Relaxed structures: Hf2Zn3Ga

One point defect at a time was put into Hf2Zn3Ga: Zn vacancy (next to 1 Ga and 2 Zn); Hf vacancy (next to 2 Ga, 2 Hf and 10 Zn). The perfect cell has 36 atoms. Its lattice was held, and the atoms relaxed.

A neutral Zn vacancy (next to 1 Ga and 2 Zn) in Hf2Zn3Ga (Pmm2), 36-atom cell, relaxed in r2SCAN:
{"group": "Amm2", "cell": {"a": 9.456, "b": 8.529, "c": 14.75}, "sites": [["Ga", "2a", 0, 0, 0.1681], ["Ga", "2a", 0, 0, 0.676], ["Ga", "4c", 0.3276, 0, 0.168], ["Ga", "4c", 0.329, 0, 0.6693], ["Hf", "2b", 0.5, 0, 0.0053], ["Hf", "2b", 0.5, 0, 0.5017], ["Hf", "4c", 0.1643, 0, 0.501], ["Hf", "4c", 0.1647, 0, 0.9995], ["Hf", "4e", 0.5, 0.2447, 0.2479], ["Hf", "8f", 0.1652, 0.2466, 0.7512], ["Zn", "2a", 0, 0, 0.3371], ["Zn", "4c", 0.3381, 0, 0.3364], ["Zn", "4c", 0.3554, 0, 0.8362], ["Zn", "4d", 0, 0.2395, 0.9135], ["Zn", "4d", 0, 0.2474, 0.5817], ["Zn", "8f", 0.3214, 0.2479, 0.9157], ["Zn", "8f", 0.3324, 0.2492, 0.5817]]}

A neutral Zn vacancy (next to 1 Ga and 2 Zn) in Hf2Zn3Ga (Pmm2), 36-atom cell, relaxed in PBEsol:
{"group": "Amm2", "cell": {"a": 9.366, "b": 8.497, "c": 14.694}, "sites": [["Ga", "2a", 0, 0, 0.168], ["Ga", "2a", 0, 0, 0.6758], ["Ga", "4c", 0.3264, 0, 0.1678], ["Ga", "4c", 0.3303, 0, 0.6689], ["Hf", "2b", 0.5, 0, 0.0052], ["Hf", "2b", 0.5, 0, 0.5012], ["Hf", "4c", 0.1645, 0, 0.5007], ["Hf", "4c", 0.1646, 0, 0.9983], ["Hf", "4e", 0.5, 0.244, 0.2481], ["Hf", "8f", 0.1651, 0.2451, 0.752], ["Zn", "2a", 0, 0, 0.3367], ["Zn", "4c", 0.3366, 0, 0.3361], ["Zn", "4c", 0.3553, 0, 0.8359], ["Zn", "4d", 0, 0.2401, 0.9137], ["Zn", "4d", 0, 0.2476, 0.582], ["Zn", "8f", 0.3238, 0.2482, 0.9159], ["Zn", "8f", 0.3316, 0.2493, 0.5819]]}

A neutral Hf vacancy (next to 2 Ga, 2 Hf and 10 Zn) in Hf2Zn3Ga (Pmm2), 36-atom cell, relaxed in r2SCAN:
{"group": "Amm2", "cell": {"a": 9.456, "b": 8.529, "c": 14.75}, "sites": [["Ga", "2b", 0.5, 0, 0.1693], ["Ga", "2b", 0.5, 0, 0.6692], ["Ga", "4c", 0.1607, 0, 0.1666], ["Ga", "4c", 0.1662, 0, 0.6681], ["Hf", "2a", 0, 0, 0.5014], ["Hf", "4c", 0.3307, 0, 0.5029], ["Hf", "4c", 0.3354, 0, 0.0027], ["Hf", "4d", 0, 0.2481, 0.7497], ["Hf", "8f", 0.33, 0.2495, 0.2495], ["Zn", "2b", 0.5, 0, 0.3374], ["Zn", "2b", 0.5, 0, 0.8365], ["Zn", "4c", 0.1576, 0, 0.8385], ["Zn", "4c", 0.1583, 0, 0.3356], ["Zn", "4e", 0.5, 0.2497, 0.4169], ["Zn", "4e", 0.5, 0.2497, 0.5829], ["Zn", "8f", 0.1586, 0.2467, 0.0801], ["Zn", "8f", 0.1819, 0.2498, 0.416]]}

A neutral Hf vacancy (next to 2 Ga, 2 Hf and 10 Zn) in Hf2Zn3Ga (Pmm2), 36-atom cell, relaxed in PBEsol:
{"group": "Amm2", "cell": {"a": 9.366, "b": 8.497, "c": 14.694}, "sites": [["Ga", "2b", 0.5, 0, 0.1691], ["Ga", "2b", 0.5, 0, 0.6689], ["Ga", "4c", 0.1612, 0, 0.1665], ["Ga", "4c", 0.1656, 0, 0.6679], ["Hf", "2a", 0, 0, 0.5007], ["Hf", "4c", 0.3306, 0, 0.5023], ["Hf", "4c", 0.3355, 0, 0.0022], ["Hf", "4d", 0, 0.2489, 0.7501], ["Hf", "8f", 0.3301, 0.2495, 0.25], ["Zn", "2b", 0.5, 0, 0.3371], ["Zn", "2b", 0.5, 0, 0.8362], ["Zn", "4c", 0.1593, 0, 0.8381], ["Zn", "4c", 0.1595, 0, 0.3353], ["Zn", "4e", 0.5, 0.2497, 0.583], ["Zn", "4e", 0.5, 0.2498, 0.417], ["Zn", "8f", 0.1601, 0.2471, 0.0805], ["Zn", "8f", 0.1788, 0.25, 0.9163]]}
